Relaxed structures from a DFT study of interstitial C in Si3N4 (P31c)

They can include metastable forms and reference structures, such as a clean host or a free molecule. Learned potentials proposed many of the starting structures, and made any amorphous part.

A periodic cell (CN48Si36, charge +2), relaxed in r2SCAN:
85
Lattice="3.8763 -6.7139 5.6197 -7.7525 0 5.6197 -3.8763 -6.7139 -5.6197" pbc="T T T"
N -3.879 -6.715 -3.987
N -2.646 -8.854 -2.598
N -6.324 -6.695 -2.603
N -2.649 -4.584 -2.609
N -1.731 -11.153 -1.304
N -5.036 -9.343 -1.294
N -8.776 -6.401 -1.292
N -1.041 -6.355 -1.302
N -5.558 -4.404 -1.279
N -1.165 -2.614 -1.281
Si -3.587 -8.411 -1.201
N -3.882 -6.716 -1.179
Si -5.516 -6.139 -1.174
Si -2.602 -5.566 -1.184
Si -1.569 -10.133 0.027
Si -6.183 -9.606 -0.014
Si -7.977 -7.266 -0.013
Si -0.239 -7.009 0.027
Si -5.224 -3.274 -0.002
Si -2.309 -2.888 -0.002
N -2.638 -8.833 0.194
N -6.336 -6.733 0.212
N -2.672 -4.579 0.211
N -1.146 -10.787 1.526
N -5.539 -9.032 1.511
N -8.796 -6.996 1.512
N -1.019 -7.048 1.526
N -5.04 -4.096 1.526
N -1.686 -2.319 1.524
Si 0.32 -11.74 1.632
Si -10.312 -7.835 1.62
Si -2.577 -7.841 1.633
Si -5.507 -7.3 1.62
N -3.878 -6.717 1.632
Si -3.572 -5.01 1.635
Si -1.634 -0.59 1.635
N -3.858 -11.202 2.471
N -7.757 -4.456 2.471
N -0.021 -4.492 2.47
Si -4.087 -12.892 2.795
Si -2.303 -10.54 2.832
Si -5.205 -10.172 2.763
Si -0.225 -6.169 2.831
Si -7.975 -6.137 2.764
Si -6.179 -3.81 2.795
Si 1.544 -3.841 2.764
Si -9.108 -3.441 2.832
Si -1.37 -3.449 2.795
N -6.52 -11.294 3.022
N -2.645 -8.848 3.011
N -6.346 -6.715 3.022
N 1.411 -6.719 3.011
N -2.637 -4.61 3.017
N -6.552 -2.131 3.019
C -7.757 -8.956 3.8
N -4.986 -9.353 4.316
N -1.034 -6.416 4.341
N -5.575 -4.401 4.327
Si -6.435 -12.331 4.418
Si -3.52 -8.397 4.435
N -3.876 -6.713 4.442
Si 2.24 -6.186 4.435
Si -5.492 -6.122 4.418
Si -2.559 -5.587 4.446
Si -7.437 -1.71 4.447
N -7.756 -8.953 5.061
N -0.002 -8.954 5.302
N -3.879 -2.24 5.31
Si -5.949 -9.723 5.647
Si -0.225 -7.271 5.619
Si -5.229 -3.277 5.607
N -6.542 -11.297 5.814
N -2.632 -8.83 5.831
N -6.331 -6.733 5.814
N 1.42 -6.738 5.831
N -2.665 -4.579 5.831
N -6.51 -2.123 5.831
N -5.593 -9.028 7.145
N -1.031 -7.017 7.145
N -5.053 -4.121 7.133
Si -3.57 -5.015 7.24
Si -2.555 -7.835 7.256
Si -5.505 -7.282 7.253
N -3.88 -6.718 7.252
N -3.877 -6.721 10.062

A periodic cell (CN96Si72, charge +2), relaxed in r2SCAN:
169
Lattice="0 13.4278 0 11.6288 6.7139 0 -3.8763 6.7139 -11.2395" pbc="T T T"
Si -2.06 10.415 -11.199
Si 6.175 16.719 -11.199
Si 7.516 19.861 -11.2
N -2.662 8.844 -11.033
N 1.251 11.315 -11.025
N -2.451 13.413 -11.033
N 5.299 13.401 -11.026
N 1.21 15.565 -11.029
N -2.63 18.026 -11.029
N 5.115 18.025 -11.033
N 1.421 20.12 -11.029
N 5.081 22.28 -11.025
N 2.709 9.331 -9.713
N -1.716 11.115 -9.702
N 2.851 13.13 -9.714
N -1.161 16.04 -9.72
N 6.608 16.07 -9.702
N 2.196 17.829 -9.72
N -1.033 19.842 -9.721
N 6.738 19.811 -9.702
N 6.07 24.535 -9.714
Si 1.326 12.309 -9.599
Si 6.121 12.839 -9.599
Si -1.623 12.865 -9.59
N 0 13.426 -9.606
N 7.752 13.429 -9.606
Si 0.317 15.133 -9.604
Si 8.077 15.115 -9.589
Si -2.557 19.015 -9.605
Si 5.176 19.017 -9.59
Si 2.242 19.563 -9.604
N 3.878 20.142 -9.606
Si 4.183 21.849 -9.599
N -0.008 8.954 -8.756
N 3.883 15.672 -8.756
N 7.755 22.371 -8.756
Si -0.221 7.26 -8.441
Si 1.569 9.605 -8.434
Si -1.346 9.979 -8.396
Si 3.658 13.98 -8.434
Si -2.3 16.32 -8.441
Si 5.44 16.318 -8.396
Si 2.522 16.703 -8.441
Si 7.536 20.7 -8.397
Si 6.403 23.411 -8.434
N -2.634 8.832 -8.214
N 1.199 11.292 -8.223
N -2.455 13.444 -8.215
N 5.304 13.458 -8.223
N 1.248 15.542 -8.22
N -2.668 18.005 -8.22
N 5.091 18.007 -8.214
N 1.422 20.165 -8.22
N 5.127 22.247 -8.223
N -1.027 7.019 -6.909
N 2.181 9.029 -6.904
N -1.16 10.815 -6.894
N 6.595 10.802 -6.905
N 2.854 13.739 -6.905
N -1.688 15.742 -6.909
N 6.071 15.739 -6.894
N 2.716 17.522 -6.909
N 6.72 20.443 -6.894
Si 2.243 7.297 -6.794
Si 0.318 11.731 -6.791
Si 8.064 11.721 -6.794
N 0.003 13.431 -6.792
N 7.755 13.423 -6.792
Si -1.623 14.011 -6.788
Si 6.125 14 -6.791
Si 9.069 14.542 -6.787
Si 1.322 14.55 -6.794
Si 4.184 18.444 -6.787
N 3.872 20.142 -6.792
Si 5.187 21.265 -6.791
N 3.877 11.19 -5.943
N 0 17.903 -5.928
N 7.753 17.903 -5.937
Si -0.222 6.165 -5.631
Si 2.526 10.156 -5.63
Si 5.447 10.537 -5.63
Si 3.657 12.876 -5.63
Si -1.352 16.866 -5.631
Si 6.404 16.872 -5.621
Si 1.574 17.252 -5.631
Si 9.321 17.251 -5.62
Si 7.534 19.588 -5.621
N 1.42 6.694 -5.407
N 5.083 8.85 -5.41
N 1.247 11.315 -5.41
N 8.999 11.309 -5.407
N 5.3 13.405 -5.41
N 1.212 15.565 -5.407
N 8.962 15.562 -5.411
N 5.121 18.027 -5.411
N 9.176 20.121 -5.411
N -1.168 2.603 -4.1
N -1.037 6.424 -4.101
N 2.715 9.333 -4.097
N 6.065 11.112 -4.098
N 2.85 13.124 -4.097
N 6.593 16.044 -4.097
N 2.207 17.828 -4.101
N 9.944 17.829 -4.097
N 6.722 19.838 -4.098
Si 2.251 6.132 -3.995
N 3.875 6.715 -3.978
Si 4.187 8.417 -3.99
Si 1.321 12.307 -3.989
Si 9.069 12.311 -3.995
Si 6.122 12.844 -3.989
N 0.002 13.428 -3.978
N 7.753 13.426 -3.978
Si 0.31 15.126 -3.995
Si 8.063 15.129 -3.993
Si 5.195 19.022 -3.993
Si 10.001 19.56 -3.993
N 7.738 8.949 -3.138
N 0.006 8.966 -3.138
N 3.886 15.654 -3.138
Si -0.22 7.291 -2.85
Si 7.523 7.259 -2.821
Si 1.578 9.621 -2.826
Si 9.302 9.59 -2.85
Si 6.384 9.983 -2.826
Si 3.668 13.965 -2.826
Si 5.458 16.314 -2.82
Si 2.549 16.687 -2.85
Si 10.278 16.711 -2.82
N 1.411 6.717 -2.592
N 5.112 8.828 -2.599
N 1.214 11.301 -2.598
N 8.983 11.291 -2.592
N 5.304 13.44 -2.599
N 1.236 15.561 -2.592
N 8.992 15.556 -2.61
N 5.101 18.004 -2.61
N 9.166 20.151 -2.61
C 0 4.475 -1.797
N 2.768 4.081 -1.294
N 6.724 7.019 -1.284
N 2.185 9.03 -1.291
N 9.903 8.99 -1.294
N 6.593 10.804 -1.291
N 2.852 13.735 -1.291
N 10.588 13.784 -1.294
N 6.065 15.741 -1.284
N 10.47 17.523 -1.284
Si 4.242 5.03 -1.188
N 3.88 6.715 -1.172
Si 9.988 7.24 -1.188
Si 2.265 7.307 -1.196
Si 5.199 7.843 -1.175
Si 0.318 11.718 -1.175
Si 8.045 11.735 -1.196
N 0 13.425 -1.172
N 7.75 13.43 -1.172
Si 6.114 14.008 -1.175
Si 1.321 14.527 -1.196
Si 9.03 14.585 -1.188
N 0 4.476 -0.548
N 3.877 11.19 -0.32
N 7.753 17.903 -0.32
Si 7.528 6.16 -0.007
Si 2.528 10.155 -0.008
Si 5.447 10.539 -0.009
Si 3.655 12.875 -0.009
Si 6.407 16.866 -0.006
Si 9.325 17.256 -0.007

A periodic cell (CN48Si36), relaxed in r2SCAN:
85
Lattice="3.8763 -6.7139 5.6197 -7.7525 0 5.6197 -3.8763 -6.7139 -5.6197" pbc="T T T"
Si -5.441 -6.965 -3.954
N -3.782 -6.576 -3.989
N -2.647 -8.845 -2.558
N -6.37 -6.573 -2.576
N -2.616 -4.562 -2.588
N -1.667 -11.111 -1.26
N -8.796 -6.412 -1.255
N -1.049 -6.42 -1.289
N -5.605 -4.395 -1.253
N -1.18 -2.626 -1.343
N -3.947 -6.797 -1.229
Si -2.621 -5.692 -1.245
N -4.971 -9.545 -1.082
Si -3.609 -8.488 -1.14
Si -5.537 -6.123 -1.133
Si -2.469 -3.045 -0.288
Si -1.359 -9.972 0.009
Si -7.979 -7.281 0.013
Si -0.249 -7.252 0.015
Si -5.274 -3.279 0.022
Si -6.201 -9.658 0.071
N -2.884 -4.689 0.072
N -2.624 -8.814 0.238
N -6.345 -6.739 0.241
N -1.818 -2.925 1.27
N -1.167 -10.797 1.549
N -8.767 -7.035 1.549
Si 0.362 -11.622 1.629
N -5.637 -9.028 1.59
N -1.045 -7.007 1.55
Si -3.566 -5.027 1.636
N -5.025 -4.069 1.563
Si -10.312 -7.816 1.674
Si -2.571 -7.834 1.661
Si -5.525 -7.305 1.666
N -3.9 -6.732 1.656
C -1.362 -1.974 2.009
N -3.911 -11.162 2.493
N -7.731 -4.492 2.478
N 0.034 -4.515 2.562
Si -4.147 -12.843 2.823
Si -2.33 -10.531 2.83
Si -5.262 -10.149 2.833
Si -7.963 -6.174 2.816
Si -0.227 -6.185 2.845
Si -6.172 -3.821 2.834
Si 1.576 -3.818 2.839
Si -9.06 -3.448 2.758
Si -1.329 -3.527 2.916
N -6.521 -11.332 3.046
N -2.67 -8.842 3.051
N -6.33 -6.691 3.053
N 1.411 -6.736 3.056
N -2.651 -4.659 3.062
N -6.554 -2.138 3.057
N -5.046 -9.318 4.341
N -1.043 -6.415 4.376
Si 2.24 -6.13 4.447
N -5.589 -4.401 4.372
Si -6.449 -12.307 4.475
Si -3.575 -8.418 4.469
N -3.9 -6.731 4.491
Si -5.519 -6.135 4.478
Si -2.583 -5.619 4.492
Si -7.465 -1.706 4.471
N -0.079 -8.944 5.23
N -7.764 -8.936 5.32
N -3.885 -2.255 5.323
Si -6.186 -9.568 5.599
Si -0.224 -7.263 5.64
Si -5.248 -3.275 5.647
N -6.524 -11.245 5.822
N 1.412 -6.697 5.844
N -2.674 -8.841 5.872
N -6.354 -6.729 5.858
N -2.718 -4.618 5.882
N -6.541 -2.11 5.869
N -5.563 -9.029 7.131
N -1.035 -7.041 7.172
N -5.05 -4.094 7.178
Si -2.579 -7.845 7.286
Si -5.527 -7.302 7.276
N -3.901 -6.729 7.303
Si -3.597 -5.032 7.295
N -3.889 -6.718 10.098

A periodic cell (CN48Si36, charge -1, atomic moments summing to 0.5 μB), relaxed in r2SCAN:
85
Lattice="3.8763 -6.7139 5.6197 -7.7525 0 5.6197 -3.8763 -6.7139 -5.6197" pbc="T T T"
N -3.852 -6.685 -3.962
N -2.693 -8.837 -2.583
N -6.312 -6.639 -2.596
N -2.594 -4.589 -2.585
N -1.629 -11.097 -1.306
N -8.776 -6.394 -1.317
N -1.024 -6.385 -1.253
N -5.544 -4.409 -1.263
N -1.146 -2.55 -1.317
N -4.993 -9.288 -1.211
Si -3.516 -8.381 -1.081
N -3.859 -6.677 -1.099
Si -5.505 -6.139 -1.121
Si -2.545 -5.545 -1.11
Si -6.274 -9.656 -0.072
Si -8.022 -7.281 -0.054
Si -1.244 -9.982 -0.04
Si -0.13 -7.295 -0.045
Si -5.213 -3.206 -0.049
Si -2.269 -2.778 -0.024
N -2.46 -8.812 0.185
N -6.406 -6.759 0.207
N -2.608 -4.436 0.197
N -1.099 -10.806 1.507
N -0.742 -7.193 1.543
N -8.792 -7.025 1.515
N -5.018 -3.96 1.509
N -1.635 -2.24 1.526
Si 0.366 -11.711 1.641
N -6.034 -9.209 1.569
Si -10.323 -7.839 1.645
Si -1.612 -0.514 1.639
Si -2.373 -7.873 1.674
N -4.198 -7.576 1.651
Si -5.814 -7.516 1.655
Si -3.494 -4.758 1.662
C -3.416 -6.477 1.754
N -3.856 -11.14 2.45
N 0.027 -4.457 2.484
N -7.751 -4.443 2.473
Si -4.084 -12.833 2.781
Si -2.246 -10.54 2.804
Si -5.273 -10.176 2.773
Si -0.143 -6.169 2.769
Si -8.021 -6.121 2.811
Si -6.177 -3.783 2.773
Si 1.598 -3.804 2.801
Si -9.093 -3.405 2.796
Si -1.266 -3.347 2.836
N -6.493 -11.375 3.015
N -6.411 -6.7 3.025
N 1.501 -6.65 3.01
N -6.532 -2.1 3.008
N -2.429 -8.871 3.098
N -2.618 -4.365 3.087
N -4.973 -9.342 4.282
N -1 -6.356 4.286
Si -2.554 -5.568 4.345
N -5.58 -4.404 4.294
Si -6.417 -12.308 4.444
Si -3.505 -8.4 4.367
N -3.855 -6.704 4.367
Si -5.483 -6.141 4.377
Si 2.288 -6.105 4.437
Si -7.419 -1.672 4.43
N -7.648 -8.973 5.194
N -3.941 -2.243 5.173
N 0.021 -8.879 5.273
Si -6.1 -9.608 5.575
Si -0.211 -7.198 5.581
Si -5.254 -3.283 5.579
N -6.48 -11.293 5.832
N -2.627 -8.784 5.806
N -6.254 -6.73 5.781
N 1.443 -6.687 5.82
N -2.702 -4.624 5.77
N -6.522 -2.114 5.83
N -5.538 -9.016 7.12
N -1.01 -6.978 7.12
N -5.025 -4.07 7.125
Si -2.541 -7.807 7.23
Si -5.478 -7.279 7.226
N -3.857 -6.702 7.241
Si -3.552 -5.003 7.228
N -3.851 -6.699 10.098

A periodic cell (CN48Si36, charge -1, atomic moments summing to 0.7 μB), relaxed in r2SCAN:
85
Lattice="3.8763 -6.7139 5.6197 -7.7525 0 5.6197 -3.8763 -6.7139 -5.6197" pbc="T T T"
N -3.91 -6.667 -3.991
N -2.777 -8.811 -2.55
N -6.323 -6.617 -2.603
N -2.635 -4.536 -2.607
N -1.757 -11.084 -1.271
N -3.817 -6.588 -1.271
N -8.837 -6.407 -1.263
N -1.002 -6.335 -1.258
N -5.547 -4.277 -1.304
N -1.172 -2.606 -1.262
Si -5.435 -5.988 -1.227
Si -2.527 -5.524 -1.187
Si -3.805 -8.357 -1.072
N -5.505 -7.931 -0.265
Si -1.429 -9.931 -0.011
Si -6.164 -9.545 0.011
Si -8.056 -7.29 0.014
Si -0.239 -7.234 0.01
Si -5.237 -3.208 0.013
Si -2.326 -2.855 0.015
N -2.702 -8.78 0.234
C -6.276 -6.778 0.155
N -2.689 -4.54 0.218
N -1.199 -10.75 1.53
N -1.044 -7.025 1.542
N -5.057 -4.056 1.535
N -8.821 -6.996 1.565
Si -3.603 -5.011 1.625
N -1.712 -2.293 1.553
Si -1.65 -0.551 1.646
Si 0.276 -11.681 1.651
N -5.694 -9.072 1.711
Si -10.363 -7.809 1.699
Si -2.585 -7.807 1.652
Si -5.5 -7.347 1.749
N -3.895 -6.703 1.677
N 0.003 -4.517 2.352
N -7.761 -4.448 2.483
N -3.907 -11.161 2.562
Si -4.109 -12.85 2.848
Si -2.341 -10.47 2.807
Si -0.234 -6.161 2.804
Si -7.979 -6.138 2.817
Si -6.196 -3.793 2.823
Si 1.501 -3.771 2.822
Si -1.35 -3.522 2.752
Si -9.107 -3.404 2.81
Si -5.276 -10.168 2.909
N -2.711 -8.798 3.048
N -2.663 -4.629 2.992
N -6.571 -2.106 3.046
N -6.55 -11.322 3.075
N -6.346 -6.661 3.075
N 1.398 -6.699 3.055
N -1.043 -6.364 4.35
N -1.051 -3.018 4.329
N -5.043 -9.33 4.419
N -5.615 -4.372 4.367
Si -6.482 -12.3 4.483
Si -3.591 -8.378 4.482
N -3.903 -6.681 4.484
Si -5.528 -6.098 4.49
Si 2.209 -6.101 4.463
Si -2.583 -5.542 4.469
Si -7.464 -1.676 4.48
N -7.793 -8.924 5.309
N -0.011 -8.896 5.331
N -3.935 -2.254 5.317
Si -0.244 -7.212 5.637
Si -6.222 -9.576 5.651
Si -5.268 -3.256 5.656
N -6.579 -11.264 5.852
N -2.64 -8.772 5.86
N -6.348 -6.717 5.866
N 1.398 -6.7 5.85
N -2.721 -4.553 5.862
N -6.542 -2.079 5.87
N -5.592 -8.994 7.171
N -1.04 -6.984 7.181
N -5.068 -4.054 7.193
Si -2.578 -7.789 7.289
Si -5.523 -7.266 7.286
N -3.902 -6.681 7.295
Si -3.594 -4.969 7.284
N -3.921 -6.697 10.096

A periodic cell (CN48Si36, charge +1, atomic moments summing to 0.6 μB), relaxed in r2SCAN:
85
Lattice="3.8763 -6.7139 5.6197 -7.7525 0 5.6197 -3.8763 -6.7139 -5.6197" pbc="T T T"
N -3.9 -6.731 -3.984
N -2.69 -8.858 -2.591
N -6.351 -6.682 -2.626
N -2.656 -4.615 -2.6
N -1.684 -11.133 -1.299
N -5.09 -9.314 -1.302
N -8.778 -6.365 -1.295
N -1.057 -6.422 -1.287
N -5.624 -4.412 -1.274
N -1.188 -2.631 -1.286
Si -3.604 -8.431 -1.182
N -3.904 -6.726 -1.174
Si -5.53 -6.153 -1.176
Si -2.583 -5.605 -1.175
Si -1.377 -10.009 -0.022
Si -6.219 -9.62 -0.025
Si -7.999 -7.267 0.003
Si -0.245 -7.272 -0.014
Si -5.261 -3.284 0.015
Si -2.332 -2.906 -0.012
N -2.687 -8.874 0.228
N -6.362 -6.729 0.202
N -2.703 -4.592 0.205
C -3.916 -11.121 0.919
N -1.152 -10.81 1.528
N -5.639 -9.013 1.524
N -8.812 -7.021 1.523
N -1.058 -7.032 1.516
N -5.066 -4.109 1.531
N -1.724 -2.332 1.524
Si 0.312 -11.754 1.629
Si -10.335 -7.854 1.635
Si -2.588 -7.835 1.629
Si -5.544 -7.277 1.628
N -3.908 -6.726 1.634
Si -3.59 -5.023 1.632
Si -1.643 -0.606 1.611
N -3.902 -11.131 2.31
N -7.781 -4.483 2.49
N -0.031 -4.486 2.505
Si -4.123 -12.997 2.804
Si -2.204 -10.487 2.829
Si -5.368 -10.087 2.823
Si -8.004 -6.168 2.803
Si -0.255 -6.174 2.8
Si -6.21 -3.835 2.808
Si 1.542 -3.834 2.807
Si -9.13 -3.452 2.806
Si -1.386 -3.454 2.803
N -6.536 -11.327 3
N -2.688 -8.854 3.024
N -6.361 -6.698 3.018
N 1.389 -6.705 3.014
N -2.662 -4.615 3.015
N -6.563 -2.142 3.021
N -5.055 -9.367 4.346
N -1.073 -6.44 4.323
N -5.598 -4.408 4.338
Si -6.472 -12.309 4.436
N -3.915 -6.732 4.441
Si 2.225 -6.151 4.429
Si -5.541 -6.139 4.443
Si -2.599 -5.61 4.433
Si -7.468 -1.716 4.444
Si -3.589 -8.421 4.452
N -7.783 -8.962 5.295
N -0.036 -8.979 5.291
N -3.915 -2.234 5.287
Si -6.217 -9.616 5.631
Si -0.242 -7.29 5.58
Si -5.257 -3.281 5.61
N -6.564 -11.307 5.823
N -2.667 -8.844 5.833
N -6.356 -6.753 5.825
N 1.408 -6.779 5.808
N -2.748 -4.588 5.808
N -6.534 -2.119 5.827
N -1.058 -7.032 7.124
N -5.073 -4.097 7.146
N -5.597 -9.041 7.15
Si -3.619 -5.026 7.237
Si -2.607 -7.852 7.252
Si -5.543 -7.307 7.254
N -3.912 -6.726 7.255
N -3.894 -6.727 10.057

A periodic cell (CN48Si36, charge -1, atomic moments summing to 0.5 μB), relaxed in r2SCAN:
85
Lattice="3.8763 -6.7139 5.6197 -7.7525 0 5.6197 -3.8763 -6.7139 -5.6197" pbc="T T T"
Si -2.932 -7.904 -4.024
Si -3.363 -5.241 -3.99
N -4.215 -6.783 -3.936
N -2.673 -8.869 -2.621
N -6.439 -6.746 -2.538
N -2.641 -4.526 -2.547
N -1.665 -11.113 -1.269
N -4.994 -9.351 -1.276
N -8.767 -6.426 -1.289
N -0.938 -6.353 -1.253
N -5.546 -4.434 -1.288
N -1.181 -2.56 -1.274
Si -3.509 -8.437 -1.165
N -3.79 -6.731 -1.212
Si -5.426 -6.164 -1.236
Si -2.497 -5.586 -1.197
Si -7.804 -7.29 -0.117
Si -1.267 -10.024 0.04
Si -6.136 -9.619 0.005
Si -0.17 -7.242 0.002
Si -5.226 -3.316 -0.002
Si -2.329 -2.909 -0.024
N -6.15 -6.822 0.145
N -2.574 -8.85 0.218
N -2.644 -4.598 0.211
N -9.777 -6.531 1.413
N -1.064 -10.849 1.544
N -5.545 -9.039 1.549
N -0.983 -7.029 1.529
C -8.443 -6.774 1.452
N -5.001 -4.103 1.545
N -1.784 -2.357 1.539
Si -2.502 -7.862 1.641
Si -5.434 -7.304 1.638
N -3.804 -6.732 1.645
Si -3.523 -5.028 1.639
Si -1.867 -0.625 1.653
N -3.84 -11.179 2.489
N 0.017 -4.481 2.486
N -7.686 -4.371 2.617
Si -4.145 -12.846 2.804
Si -2.229 -10.56 2.773
Si -5.196 -10.164 2.822
Si -0.195 -6.165 2.798
Si 1.597 -3.833 2.818
Si -1.343 -3.452 2.812
Si -9.111 -3.414 2.836
Si -7.773 -6.061 2.911
Si -6.099 -3.777 2.855
N -6.453 -11.348 3.034
N -2.617 -8.868 3.032
N 1.446 -6.681 3.031
N -2.612 -4.61 3.036
N -6.167 -6.644 3.055
N -6.474 -2.094 3.063
N -5.007 -9.325 4.342
N -1.026 -6.424 4.305
Si -3.522 -8.436 4.449
N -5.472 -4.388 4.368
Si -6.405 -12.327 4.501
N -3.805 -6.732 4.493
Si -5.405 -6.116 4.493
Si 2.247 -6.135 4.481
Si -2.527 -5.591 4.458
Si -7.434 -1.698 4.454
N -0.026 -8.978 5.282
N -7.725 -8.915 5.292
N -3.829 -2.278 5.259
Si -6.169 -9.579 5.614
Si -0.271 -7.293 5.579
Si -5.199 -3.261 5.654
N -6.584 -11.221 5.778
N -6.277 -6.719 5.849
N 1.33 -6.742 5.806
N -6.568 -2.22 5.843
N -2.622 -8.861 5.854
N -2.617 -4.592 5.852
N -1.039 -7.011 7.123
N -5.534 -9.019 7.151
N -4.989 -4.091 7.175
Si -2.548 -7.842 7.267
Si -5.478 -7.291 7.276
N -3.854 -6.716 7.285
Si -3.518 -5.018 7.279
N -3.874 -6.714 10.107

A periodic cell (CN48Si36, charge +4), relaxed in HSE06:
85
Lattice="3.8763 -6.7139 5.6197 -7.7525 0 5.6197 -3.8763 -6.7139 -5.6197" pbc="T T T"
N -3.923 -6.7 -3.974
N -2.615 -8.822 -2.622
N -6.338 -6.688 -2.605
N -2.801 -4.509 -2.474
N -8.77 -6.455 -1.36
N -1.665 -11.12 -1.281
N -5.018 -9.319 -1.281
N -1.022 -6.423 -1.296
N -5.572 -4.403 -1.297
N -1.113 -2.682 -1.283
Si -3.55 -8.403 -1.183
N -3.87 -6.708 -1.179
Si -5.497 -6.128 -1.196
Si -2.573 -5.589 -1.124
Si -7.896 -7.314 -0.176
Si -5.2 -3.262 -0.056
Si -1.375 -9.989 -0.027
Si -6.13 -9.627 0.012
Si -0.21 -7.315 0.012
Si -2.282 -2.904 0.023
N -2.592 -8.795 0.183
N -6.325 -6.739 0.187
N -2.595 -4.592 0.248
C -9.037 -5.299 1.167
N -8.874 -6.728 1.334
N -1.193 -10.805 1.499
N -5.566 -9.016 1.542
N -1.009 -7.022 1.516
N -4.962 -4.091 1.502
N -1.655 -2.317 1.531
Si -10.447 -7.868 1.599
Si -2.537 -7.838 1.63
Si -5.474 -7.292 1.599
N -3.857 -6.718 1.63
Si -3.479 -5.049 1.643
Si -1.68 -0.598 1.63
Si 0.16 -11.739 1.818
N -8.312 -4.682 2.063
N -3.891 -11.181 2.477
N 0.008 -4.465 2.503
Si -4.083 -12.864 2.729
Si -2.334 -10.53 2.805
Si -5.217 -10.138 2.815
Si -0.216 -6.154 2.8
Si 1.577 -3.838 2.817
Si -1.337 -3.442 2.82
Si -9.317 -3.331 2.839
Si -7.935 -6.257 2.876
Si -5.66 -3.582 2.907
N -2.664 -8.851 3.005
N 1.433 -6.672 3.018
N -6.316 -6.65 2.984
N -6.52 -2.158 2.992
N -6.517 -11.285 3.082
N -2.631 -4.582 3.052
N -5.005 -9.324 4.346
N -1.025 -6.426 4.317
Si -6.414 -12.392 4.37
Si -3.525 -8.402 4.429
N -3.86 -6.708 4.447
Si -5.476 -6.154 4.442
Si 2.239 -6.135 4.449
N -5.533 -4.392 4.364
Si -7.426 -1.727 4.435
Si -2.533 -5.594 4.465
N -7.715 -9.03 5.313
N 0.038 -8.971 5.28
N -3.866 -2.272 5.341
Si -6.11 -9.524 5.621
Si -0.214 -7.284 5.576
Si -5.211 -3.294 5.696
N -2.608 -8.838 5.811
N -6.323 -6.757 5.797
N 1.423 -6.755 5.817
N -6.491 -2.124 5.82
N -2.644 -4.584 5.86
N -6.193 -11.45 6.021
N -1.018 -7.035 7.112
N -5.579 -8.973 7.162
Si -2.55 -7.823 7.198
N -5.026 -4.123 7.177
Si -5.5 -7.229 7.255
N -3.858 -6.711 7.275
Si -3.539 -5.01 7.277
N -3.868 -6.735 10.089

A periodic cell (CN48Si36, charge +3, net moment 1 μB), relaxed in HSE06:
85
Lattice="3.8763 -6.7139 5.6197 -7.7525 0 5.6197 -3.8763 -6.7139 -5.6197" pbc="T T T"
N -3.901 -6.686 -3.981
N -2.607 -8.815 -2.637
N -6.33 -6.687 -2.606
N -2.714 -4.557 -2.497
N -1.668 -11.103 -1.299
N -5.012 -9.326 -1.283
N -8.775 -6.463 -1.349
N -5.555 -4.404 -1.311
Si -3.543 -8.408 -1.192
N -3.865 -6.714 -1.175
N -1.025 -6.439 -1.246
Si -5.491 -6.13 -1.195
N -1.128 -2.657 -1.25
Si -2.571 -5.594 -1.108
Si -7.904 -7.305 -0.137
Si -1.367 -9.987 -0.026
Si -6.14 -9.622 0.003
Si -0.204 -7.333 0.038
Si -5.21 -3.273 -0.049
Si -2.296 -2.899 0.037
N -2.591 -8.795 0.184
N -6.313 -6.753 0.185
N -2.642 -4.583 0.259
C -8.799 -5.222 1.07
N -8.829 -6.697 1.394
N -1.154 -10.813 1.492
N -5.558 -9.027 1.535
N -1.007 -7.031 1.536
N -5.053 -4.13 1.483
N -1.659 -2.307 1.536
Si -10.402 -7.828 1.597
Si -2.542 -7.835 1.634
Si -5.48 -7.304 1.606
N -3.866 -6.717 1.642
Si -1.659 -0.583 1.63
Si -3.549 -5.023 1.661
Si 0.253 -11.723 1.763
N -8.055 -4.597 2.197
N -3.879 -11.187 2.481
N 0.006 -4.462 2.495
Si -4.082 -12.874 2.745
Si -6.141 -3.81 2.733
Si -2.31 -10.539 2.79
Si -5.211 -10.141 2.815
Si -0.216 -6.15 2.808
Si 1.581 -3.827 2.784
Si -1.348 -3.441 2.815
Si -7.945 -6.256 2.925
Si -9.244 -3.364 2.867
N -2.664 -8.858 3.003
N -6.328 -6.705 3.005
N 1.433 -6.67 3.025
N -2.642 -4.58 3.047
N -6.612 -2.187 2.966
N -6.52 -11.277 3.073
N -4.999 -9.322 4.346
N -1.026 -6.417 4.326
N -5.684 -4.412 4.292
Si -6.397 -12.361 4.388
Si -3.527 -8.397 4.428
N -3.869 -6.699 4.449
Si -5.498 -6.154 4.448
Si 2.241 -6.118 4.45
Si -7.432 -1.702 4.428
Si -2.541 -5.587 4.459
N -7.7 -9.038 5.326
N 0.025 -8.965 5.299
N -3.871 -2.27 5.335
Si -6.092 -9.538 5.639
Si -0.22 -7.277 5.591
Si -5.242 -3.298 5.6
N -2.614 -8.835 5.813
N -6.317 -6.784 5.816
N 1.424 -6.744 5.821
N -6.47 -2.078 5.804
N -2.648 -4.58 5.853
N -6.155 -11.401 6.05
N -1.022 -7.035 7.127
N -5.042 -4.117 7.118
N -5.556 -8.991 7.185
Si -2.555 -7.833 7.22
Si -5.489 -7.247 7.271
N -3.856 -6.703 7.274
Si -3.553 -5.003 7.266
N -3.864 -6.703 10.095
